Tetragonal Ba2MnGe2O8 from first principles

The starting structure is that of Ba2VSi2O8 (P4bm), with V replaced by Mn, and Si replaced by Ge.

VASP relaxed the atoms and the lattice in PBE+U, with PBE PAW potentials (O, Mn_pv, Ge_d, Ba_sv_GW), a 520 eV cutoff, Gaussian smearing of 0.05 eV, U = 3.9 eV on Mn d and 3×3×4 k-points along the computed cell's own vectors. r2SCAN was run once at that geometry, with no U, from the same starting spins. The spins are collinear and spin–orbit coupling is left out, so no moment has an orbital part. An atom's moment is the part within a sphere round it, so the atoms' moments needn't add up to the cell's. In a test, such moments on V to Ni lay typically 0.2 to 0.4 μB from measured ordered moments. In a test, a search of spin orders like the one below ended with antiparallel spins for three in four known antiferromagnets, and with parallel ones for seven in eight ferromagnets.

Computing times, on virtual CPUs of a shared server
Method | k-points | Work | Runs | Total CPU time
PBE+U (VASP) | 3×3×4 | 1 cell of 26 atoms, relaxed | 3 | 99 min
r2SCAN (VASP) | 3×3×4 | 1 cell of 26 atoms, fixed geometry | 1 | 59 min
A total includes any relaxation, mostly from another method's geometry, and further runs for band edges, spin states, other properties or references, whose cells and meshes can differ.

The PBE+U formation energy is against the pure elements, each relaxed by the same method but with no U on Mn. It includes the fitted corrections of Wang et al. (2021) that the Materials Project uses: −0.687 eV for each O and −1.668 eV for each Mn. In a test on known compounds, such values lay typically 0.05 eV per atom from measured enthalpies, and over 0.18 in one case of ten. It doesn't show whether the crystal is stable against other compounds.

The crystal is tetragonal (P4bm). Its 26-atom cell in fractional coordinates:
a, b, c = 8.741, 8.741, 5.469 Å; α, β, γ = 90°, 90°, 90°
O 0.5 0.5 0.254
O 0 0 0.254
O 0.8052 0.0852 0.6596
O 0.1948 0.9148 0.6596
O 0.9148 0.8052 0.6596
O 0.0852 0.1948 0.6596
O 0.4148 0.6948 0.6596
O 0.6948 0.5852 0.6596
O 0.3052 0.4148 0.6596
O 0.5852 0.3052 0.6596
O 0.5 0 0.644
O 0 0.5 0.644
O 0.6278 0.1278 0.1888
O 0.1278 0.3722 0.1888
O 0.8722 0.6278 0.1888
O 0.3722 0.8722 0.1888
Mn 0.5 0.5 0.5693
Mn 0 0 0.5693
Ge 0.3661 0.8661 0.5045
Ge 0.8661 0.6339 0.5045
Ge 0.1339 0.3661 0.5045
Ge 0.6339 0.1339 0.5045
Ba 0.1712 0.6712 0.9902
Ba 0.6712 0.8288 0.9902
Ba 0.3288 0.1712 0.9902
Ba 0.8288 0.3288 0.9902

Spin moments in μB, in the same order of atoms:
PBE+U: 0.05 0.05 −0.02 −0.02 −0.02 −0.02 −0.02 −0.02 −0.02 −0.02 0.00 0.00 0.01 0.01 0.01 0.01 2.92 2.92 0.01 0.01 0.01 0.01 0.00 0.00 0.00 0.00
r2SCAN: 0.17 0.17 0.00 0.00 0.00 0.00 0.00 0.00 0.00 0.00 0.01 0.01 0.01 0.01 0.01 0.01 2.67 2.67 0.02 0.02 0.02 0.02 0.00 0.00 0.00 0.00

Property | Method and value
Net spin moment of the 26-atom cell | PBE+U gives 6.00 μB, r2SCAN gives 6.00 μB
Formation energy | PBE+U gives −2.450 eV/atom
Volume | PBE+U gives 16.07 Å³ per atom

In PBE+U the state given has parallel spins, and a gap at the computed k-points. Its spins started with sizes of 5 μB on Mn. The crystal was first relaxed from a start with parallel spins, and one other pattern of signs was then tried at that geometry. The first state is the one given. The other had antiparallel spins that cancel, and lay 1 meV per atom of Mn above it. So small a difference leaves the true order open. The relaxation kept the symmetry of the atoms and their starting spins. Any distortions of under 0.02 Å were then averaged out.